Relaxed structures: Al2AsSb

In Al2AsSb, a fraction x of the Al atoms was replaced by Ga. Every composition used one cell of 8 atoms with 4 of these sites, and the atoms and the lattice relaxed.

Al2AsSb (I-42d), relaxed in LDA (CP2K):
{"group": "I-42d", "cell": {"a": 5.868, "c": 11.702}, "sites": [["Al", "8d", 0.2248, 0.75, 0.625], ["As", "4b", 0, 0, 0.5], ["Sb", "4a", 0, 0, 0]]}

Al3GaAs2Sb2 (C2), relaxed in PBEsol (our DFT code):
{"group": "C2", "cell": {"a": 13.176, "b": 5.912, "c": 5.913, "beta": 116.65}, "sites": [["Al", "2a", 0, 0.4008, 0], ["Al", "4c", 0.2499, 0.3745, 0.7768], ["As", "4c", 0.1246, 0.6254, 0.8741], ["Ga", "2b", 0, 0.8513, 0.5], ["Sb", "4c", 0.1252, 0.124, 0.3759]]}

Al3GaAs2Sb2 (C2), relaxed in r2SCAN (our DFT code):
{"group": "C2", "cell": {"a": 13.206, "b": 5.924, "c": 5.926, "beta": 116.63}, "sites": [["Al", "2a", 0, 0.4009, 0], ["Al", "4c", 0.2499, 0.3745, 0.7767], ["As", "4c", 0.1248, 0.6251, 0.8747], ["Ga", "2b", 0, 0.8514, 0.5], ["Sb", "4c", 0.1253, 0.1243, 0.3757]]}

AlGaAsSb (Cc), relaxed in PBEsol (our DFT code):
{"group": "Cc", "cell": {"a": 8.351, "b": 8.351, "c": 7.212, "beta": 125.35}, "sites": [["Al", "4a", 0.237, 0.3884, 0.7501], ["As", "4a", 0.1246, 0.3744, 0], ["Ga", "4a", 0.2624, 0.137, 0.2499], ["Sb", "4a", 0.126, 0.1243, 0.5]]}

AlGaAsSb (Cc), relaxed in LDA (CP2K):
{"group": "Cc", "cell": {"a": 8.281, "b": 8.28, "c": 7.157, "beta": 125.31}, "sites": [["Al", "4a", 0.2375, 0.3878, 0.7501], ["As", "4a", 0.1249, 0.3748, 0], ["Ga", "4a", 0.262, 0.1366, 0.2499], ["Sb", "4a", 0.1257, 0.1245, 0.5]]}
